Computed properties of LaY2In (I-4m2)

The starting structure is a calculated one from the Alexandria database (agm003179952).

Structure relaxed by r2SCAN in our DFT code. Also run on that structure: the hybrid HSE06 (our DFT code). Relaxed separately: PBEsol (our DFT code) and the machine-learned potential MACE-MPA-0.

Computing times, on virtual CPUs of a shared Intel Xeon server
Method | k-points | One run
r2SCAN (our DFT code) | 10×10×10 | 1.8 min on 1 CPU
r2SCAN (VASP) | 10×10×10 | not given
PBEsol (our DFT code) | 10×10×10 | 62 s on 1 CPU
r2SCAN+SOC (our DFT code) | 10×10×10 | 3.2 min on 1 CPU
rMS-RPBEl (VASP) | 10×10×10 | not given
HSE06 (our DFT code) | 10×10×10 | 79 s on 12 CPUs
MACE-MPA-0 | n/a | under 1 s on 1 CPU
One run is the wall time to compute the 4-atom cell from scratch, at fixed geometry with those k-points, plus any analysis of its bands, orbitals and charges, which differs between methods.

The Fermi velocity is from interpolated bands, which at times puts it 10 to 20% too low. HSE06 tends to make a metal's bands too wide and its moments too large, so a GGA is often nearer to measurement. The density of states is a broadened average over interpolated bands, and can be 20% or more from the value at the Fermi level itself.

Property | Method and value
Formation energy (eV/atom) | r2SCAN gives −0.319, PBEsol gives −0.284, MACE-MPA-0 gives −0.260
Volume per atom (Å³) | r2SCAN gives 30.05, PBEsol gives 28.40, MACE-MPA-0 gives 30.05
Bulk modulus (GPa) | PBEsol gives 48, MACE-MPA-0 gives 42
Density of states at E_F (states/eV per atom) | r2SCAN gives 1.21, HSE06 gives 0.96, PBEsol gives 1.22
Shear modulus (GPa) | PBEsol gives 27, MACE-MPA-0 gives 25
Debye temperature from elasticity (K) | PBEsol gives 225, MACE-MPA-0 gives 220
Highest phonon at Γ (cm⁻¹) | PBEsol gives 155, MACE-MPA-0 gives 136
Mean Fermi velocity (10⁵ m/s) | r2SCAN gives 2.6, HSE06 gives 2.8, PBEsol gives 2.7

It has no band gap in r2SCAN, and the states at the Fermi level are mainly Y d and La d. It has none in HSE06 either.

At 0 K, PBEsol finds no imaginary vibration at the zone centre.

The crystal is tetragonal (I-4m2). Its primitive cell in extended XYZ format, in Å:
4
Lattice="2.4112 2.4112 5.1691 -2.4112 -2.4112 5.1691 2.4112 -2.4112 -5.1691" pbc="T T T"
Y 0 0 5.169
Y 2.411 0 2.585
In 0 -2.411 2.585
La 0 0 0